Relaxed structures: BaMgPd2Zn2

In BaMgPd2Zn2, every Zn atom was replaced by Ag, Cd or In. Each began in the structure of BaMgPd2Zn2, and the atoms and the lattice relaxed within its symmetry.

BaMgPd2Zn2 (P-3m1), relaxed in AM05 (VASP):
{"group": "P-3m1", "cell": {"a": 4.425, "c": 7.423}, "sites": [["Ba", "1a", 0, 0, 0], ["Mg", "1b", 0, 0, 0.5], ["Pd", "2d", "1/3", "2/3", 0.325], ["Zn", "2d", "1/3", "2/3", 0.675]]}

BaMgPd2Zn2 (P-3m1), relaxed in r2SCAN-L (VASP):
{"group": "P-3m1", "cell": {"a": 4.458, "c": 7.525}, "sites": [["Ba", "1a", 0, 0, 0], ["Mg", "1b", 0, 0, 0.5], ["Pd", "2d", "1/3", "2/3", 0.325], ["Zn", "2d", "1/3", "2/3", 0.6749]]}

BaMgPd2Zn2 (P-3m1), relaxed in LDA (SIESTA):
{"group": "P-3m1", "cell": {"a": 4.36, "c": 7.326}, "sites": [["Ba", "1a", 0, 0, 0], ["Mg", "1b", 0, 0, 0.5], ["Pd", "2d", "1/3", "2/3", 0.3256], ["Zn", "2d", "1/3", "2/3", 0.6771]]}

BaMgPd2Ag2 (P-3m1), relaxed in PBEsol (our DFT code):
{"group": "P-3m1", "cell": {"a": 4.558, "c": 7.381}, "sites": [["Ag", "2d", "1/3", "2/3", 0.6766], ["Ba", "1a", 0, 0, 0], ["Mg", "1b", 0, 0, 0.5], ["Pd", "2d", "1/3", "2/3", 0.3038]]}

BaMgPd2Ag2 (P-3m1), relaxed in AM05 (VASP):
{"group": "P-3m1", "cell": {"a": 4.564, "c": 7.404}, "sites": [["Ag", "2d", "1/3", "2/3", 0.6777], ["Ba", "1a", 0, 0, 0], ["Mg", "1b", 0, 0, 0.5], ["Pd", "2d", "1/3", "2/3", 0.3067]]}

BaMgPd2Ag2 (P-3m1), relaxed in r2SCAN-L (VASP):
{"group": "P-3m1", "cell": {"a": 4.623, "c": 7.521}, "sites": [["Ag", "2d", "1/3", "2/3", 0.6812], ["Ba", "1a", 0, 0, 0], ["Mg", "1b", 0, 0, 0.5], ["Pd", "2d", "1/3", "2/3", 0.3105]]}

BaMgPd2Ag2 (P-3m1), relaxed in HSE06 (our DFT code):
{"group": "P-3m1", "cell": {"a": 4.626, "c": 7.536}, "sites": [["Ag", "2d", "1/3", "2/3", 0.67], ["Ba", "1a", 0, 0, 0], ["Mg", "1b", 0, 0, 0.5], ["Pd", "2d", "1/3", "2/3", 0.3008]]}

BaMgPd2Cd2 (P-3m1), unstable to distortion according to a learned potential, relaxed in PBEsol (our DFT code):
{"group": "P-3m1", "cell": {"a": 4.644, "c": 7.514}, "sites": [["Ba", "1a", 0, 0, 0], ["Cd", "2d", "1/3", "2/3", 0.6822], ["Mg", "1b", 0, 0, 0.5], ["Pd", "2d", "1/3", "2/3", 0.3143]]}

BaMgPd2Cd2 (P-3m1), unstable to distortion according to a learned potential, relaxed in AM05 (VASP):
{"group": "P-3m1", "cell": {"a": 4.66, "c": 7.536}, "sites": [["Ba", "1a", 0, 0, 0], ["Cd", "2d", "1/3", "2/3", 0.6816], ["Mg", "1b", 0, 0, 0.5], ["Pd", "2d", "1/3", "2/3", 0.3141]]}

BaMgPd2Cd2 (P-3m1), unstable to distortion according to a learned potential, relaxed in r2SCAN-L (VASP):
{"group": "P-3m1", "cell": {"a": 4.714, "c": 7.633}, "sites": [["Ba", "1a", 0, 0, 0], ["Cd", "2d", "1/3", "2/3", 0.6807], ["Mg", "1b", 0, 0, 0.5], ["Pd", "2d", "1/3", "2/3", 0.3128]]}

BaMgPd2Cd2 (P-3m1), unstable to distortion according to a learned potential, relaxed in HSE06 (our DFT code):
{"group": "P-3m1", "cell": {"a": 4.715, "c": 7.682}, "sites": [["Ba", "1a", 0, 0, 0], ["Cd", "2d", "1/3", "2/3", 0.6779], ["Mg", "1b", 0, 0, 0.5], ["Pd", "2d", "1/3", "2/3", 0.3157]]}

BaMgPd2In2 (P-3m1), relaxed in PBEsol (our DFT code):
{"group": "P-3m1", "cell": {"a": 4.658, "c": 7.641}, "sites": [["Ba", "1a", 0, 0, 0], ["In", "2d", "1/3", "2/3", 0.69], ["Mg", "1b", 0, 0, 0.5], ["Pd", "2d", "1/3", "2/3", 0.3307]]}

BaMgPd2In2 (P-3m1), relaxed in AM05 (VASP):
{"group": "P-3m1", "cell": {"a": 4.668, "c": 7.645}, "sites": [["Ba", "1a", 0, 0, 0], ["In", "2d", "1/3", "2/3", 0.688], ["Mg", "1b", 0, 0, 0.5], ["Pd", "2d", "1/3", "2/3", 0.3291]]}

BaMgPd2In2 (P-3m1), relaxed in r2SCAN-L (VASP):
{"group": "P-3m1", "cell": {"a": 4.713, "c": 7.77}, "sites": [["Ba", "1a", 0, 0, 0], ["In", "2d", "1/3", "2/3", 0.6892], ["Mg", "1b", 0, 0, 0.5], ["Pd", "2d", "1/3", "2/3", 0.3321]]}

BaMgPd2In2 (P-3m1), relaxed in HSE06 (our DFT code):
{"group": "P-3m1", "cell": {"a": 4.598, "c": 8.248}, "sites": [["Ba", "1a", 0, 0, 0], ["In", "2d", "1/3", "2/3", 0.7069], ["Mg", "1b", 0, 0, 0.5], ["Pd", "2d", "1/3", "2/3", 0.3774]]}

BaMgPd2In2 (P-3m1), relaxed in LDA (SIESTA):
{"group": "P-3m1", "cell": {"a": 4.524, "c": 7.922}, "sites": [["Ba", "1a", 0, 0, 0], ["In", "2d", "1/3", "2/3", 0.7152], ["Mg", "1b", 0, 0, 0.5], ["Pd", "2d", "1/3", "2/3", 0.3738]]}

BaMgPd2Cd2 (P-3m1), held on the lattice of BaMgPd2Zn2, relaxed in r2SCAN (our DFT code):
{"group": "P-3m1", "cell": {"a": 4.432, "c": 7.585}, "sites": [["Ba", "1a", 0, 0, 0], ["Cd", "2d", "1/3", "2/3", 0.6738], ["Mg", "1b", 0, 0, 0.5], ["Pd", "2d", "1/3", "2/3", 0.3003]]}

BaMgPd2Cd2 (P-3m1), held on the lattice of BaMgPd2Zn2, relaxed in PBEsol (our DFT code):
{"group": "P-3m1", "cell": {"a": 4.414, "c": 7.409}, "sites": [["Ba", "1a", 0, 0, 0], ["Cd", "2d", "1/3", "2/3", 0.6696], ["Mg", "1b", 0, 0, 0.5], ["Pd", "2d", "1/3", "2/3", 0.2902]]}

BaMgPd2Cd2 (P-3m1), held on the lattice of BaMgPd2Zn2, relaxed in AM05 (VASP):
{"group": "P-3m1", "cell": {"a": 4.425, "c": 7.423}, "sites": [["Ba", "1a", 0, 0, 0], ["Cd", "2d", "1/3", "2/3", 0.6689], ["Mg", "1b", 0, 0, 0.5], ["Pd", "2d", "1/3", "2/3", 0.2898]]}

BaMgPd2Cd2 (P-3m1), held on the lattice of BaMgPd2Zn2, relaxed in r2SCAN-L (VASP):
{"group": "P-3m1", "cell": {"a": 4.458, "c": 7.529}, "sites": [["Ba", "1a", 0, 0, 0], ["Cd", "2d", "1/3", "2/3", 0.6716], ["Mg", "1b", 0, 0, 0.5], ["Pd", "2d", "1/3", "2/3", 0.2934]]}

BaMgPd2Cd2 (P-3m1), held on the lattice of BaMgPd2Zn2, relaxed in HSE06 (our DFT code):
{"group": "P-3m1", "cell": {"a": 4.484, "c": 7.572}, "sites": [["Ba", "1a", 0, 0, 0], ["Cd", "2d", "1/3", "2/3", 0.674], ["Mg", "1b", 0, 0, 0.5], ["Pd", "2d", "1/3", "2/3", 0.3009]]}
